Relaxed structures: Co3Cu

Films of Co3Cu with (110) faces were cut to different thicknesses. Each has the bulk's composition, and bare surfaces. Indices refer to the conventional cell of the ordered crystal (P4/mmm). On the cubic axes of the simpler crystal in which Co and Cu aren't told apart, (110) is of the type {100}. The in-plane lattice was held at the bulk's, and all atoms relaxed.

Co3Cu (P4/mmm), spin-polarized, relaxed in PBEsol:
{"group": "P4/mmm", "cell": {"a": 2.466, "c": 7.018}, "sites": [["Co", "1b", 0, 0, 0.5], ["Co", "2h", 0.5, 0.5, 0.2584], ["Cu", "1a", 0, 0, 0]]}

The (110) surface of Co3Cu (P4/mmm), 3.5 Å film, spin-polarized, relaxed in PBEsol:
8
Lattice="7.0175 0 0 0 3.4868 0 0 0 14.7434" pbc="T T F"
Cu 0 1.743 6.47
Co 1.784 0 6.613
Co 5.234 0 6.613
Co 3.509 1.743 6.593
Co 1.784 1.743 8.13
Co 5.234 1.743 8.13
Co 3.509 0 8.15
Cu 0 0 8.273

The (110) surface of Co3Cu (P4/mmm), 5.2 Å film, spin-polarized, relaxed in PBEsol:
12
Lattice="7.0175 0 0 0 3.4868 0 0 0 16.4868" pbc="T T F"
Co 1.851 0 6.534
Co 5.166 0 6.534
Cu 0 1.743 6.493
Co 3.509 1.743 6.587
Cu 0 0 8.243
Co 3.509 0 8.243
Co 1.801 1.743 8.243
Co 5.217 1.743 8.243
Co 3.509 1.743 9.9
Co 1.851 0 9.953
Co 5.166 0 9.953
Cu 0 1.743 9.994

The (110) surface of Co3Cu (P4/mmm), 7.0 Å film, spin-polarized, relaxed in PBEsol:
16
Lattice="7.0175 0 0 0 3.4868 0 0 0 18.2302" pbc="T T F"
Cu 0 1.743 6.483
Co 1.844 0 6.562
Co 5.173 0 6.562
Co 3.509 1.743 6.607
Cu 0 0 8.232
Co 1.795 1.743 8.202
Co 5.222 1.743 8.202
Co 3.509 0 8.259
Co 1.795 0 10.028
Co 5.222 0 10.028
Cu 0 1.743 9.998
Co 3.509 1.743 9.971
Co 3.509 0 11.623
Cu 0 0 11.747
Co 1.844 1.743 11.668
Co 5.173 1.743 11.668

The (110) surface of Co3Cu (P4/mmm), 8.7 Å film, spin-polarized, relaxed in PBEsol:
20
Lattice="7.0175 0 0 0 3.4868 0 0 0 19.9735" pbc="T T F"
Cu 0 1.743 6.484
Co 1.851 0 6.558
Co 5.166 0 6.558
Co 3.509 1.743 6.596
Cu 0 0 8.224
Co 1.803 1.743 8.214
Co 5.214 1.743 8.214
Co 3.509 0 8.264
Co 1.804 0 9.987
Co 5.213 0 9.987
Cu 0 1.743 9.987
Co 3.509 1.743 9.987
Cu 0 0 11.749
Co 3.509 0 11.71
Co 1.803 1.743 11.759
Co 5.214 1.743 11.759
Co 1.851 0 13.416
Co 5.166 0 13.416
Co 3.509 1.743 13.377
Cu 0 1.743 13.49
